Mn4SiO7 (P63)

The starting structure is Materials Project mp-18442.

Method
VASP relaxed the atoms and the lattice in PBE+U, with PBE PAW potentials (O, Si, Mn_pv), a 520 eV cutoff, Gaussian smearing of 0.05 eV, U = 3.9 eV on Mn d and 3×3×5 k-points along the computed cell's own vectors. r2SCAN was run once at that geometry, with no U, from the same starting spins. The spins are collinear and spin–orbit coupling is left out, so no moment has an orbital part. An atom's moment is the part within a sphere round it, so the atoms' moments needn't add up to the cell's. In a test, such moments on V to Ni lay typically 0.2 to 0.4 μB from measured ordered moments. In a test, a search of spin orders like the one below ended with antiparallel spins for three in four known antiferromagnets, and with parallel ones for seven in eight ferromagnets.

Computing times, on virtual CPUs of a shared server
Method | k-points | Work | Runs | Total CPU time
PBE+U (VASP) | 3×3×5 | 1 cell of 24 atoms, relaxed | 6 | 2.1 h
r2SCAN (VASP) | 3×3×5 | 1 cell of 24 atoms, fixed geometry | 1 | 67 min
A total includes any relaxation, mostly from another method's geometry, and further runs for band edges, spin states, other properties or references, whose cells and meshes can differ.

The PBE+U formation energy is against the pure elements, each relaxed by the same method but with no U on Mn. It includes the fitted corrections of Wang et al. (2021) that the Materials Project uses: −0.687 eV for each O and −1.668 eV for each Mn. In a test on known compounds, such values lay typically 0.05 eV per atom from measured enthalpies, and over 0.18 in one case of ten. It doesn't show whether the crystal is stable against other compounds.

Structure
The crystal is hexagonal (P63). Its 24-atom cell in JSON:
{"lattice_angstrom": [[8.1344, 0.0, 0.0], [-4.0672, 7.0446, 0.0], [0.0, 0.0, 4.9357]], "species": ["O", "O", "O", "O", "O", "O", "O", "O", "O", "O", "O", "O", "O", "O", "Si", "Si", "Mn", "Mn", "Mn", "Mn", "Mn", "Mn", "Mn", "Mn"], "fractional": [[0.6667, 0.3333, 0.2301], [0.3333, 0.6667, 0.7301], [0.1533, 0.9484, 0.7381], [0.9484, 0.7951, 0.2381], [0.2049, 0.1533, 0.2381], [0.7951, 0.8467, 0.7381], [0.0516, 0.2049, 0.7381], [0.8467, 0.0516, 0.2381], [0.376, 0.87, 0.2023], [0.87, 0.4941, 0.7023], [0.5059, 0.376, 0.7023], [0.4941, 0.624, 0.2023], [0.624, 0.13, 0.7023], [0.13, 0.5059, 0.2023], [0.3333, 0.6667, 0.0631], [0.6667, 0.3333, 0.5631], [0.0, 0.0, 0.4884], [0.7047, 0.5919, 0.9965], [0.4081, 0.1129, 0.9965], [0.8871, 0.2953, 0.9965], [0.0, 0.0, 0.9884], [0.1129, 0.7047, 0.4965], [0.5919, 0.8871, 0.4965], [0.2953, 0.4081, 0.4965]]}

Spin moments in μB, in the same order of atoms:
PBE+U: 0.04 −0.04 0.00 0.00 0.00 0.00 0.00 0.00 −0.02 0.02 0.02 −0.02 0.02 −0.02 0.00 0.00 3.24 4.60 4.60 4.60 −3.24 −4.60 −4.60 −4.60
r2SCAN: 0.07 −0.07 0.00 0.00 0.00 0.00 0.00 0.00 −0.02 0.02 0.02 −0.02 0.02 −0.02 0.00 0.00 3.04 4.50 4.50 4.50 −3.04 −4.50 −4.50 −4.50

Results
Net spin moment of the 24-atom cell: PBE+U gives 0.00 μB, r2SCAN gives 0.00 μB
Formation energy: PBE+U gives −2.323 eV/atom
Volume: PBE+U gives 11.78 Å³ per atom

In PBE+U the state given has antiparallel spins that cancel, and a gap at the computed k-points. Its spins started with sizes of 5 μB on Mn. The crystal was first relaxed from a start with parallel spins, and two other patterns of signs were then tried at that geometry. The lower lay 41 meV per atom of Mn below the first state, so it was relaxed in its turn and is the one given. The first had parallel spins, with a net moment of 36.00 μB for this cell. An order that wasn't tried may lie lower. The relaxation kept the symmetry of the atoms and their starting spins. Any distortions of under 0.02 Å were then averaged out.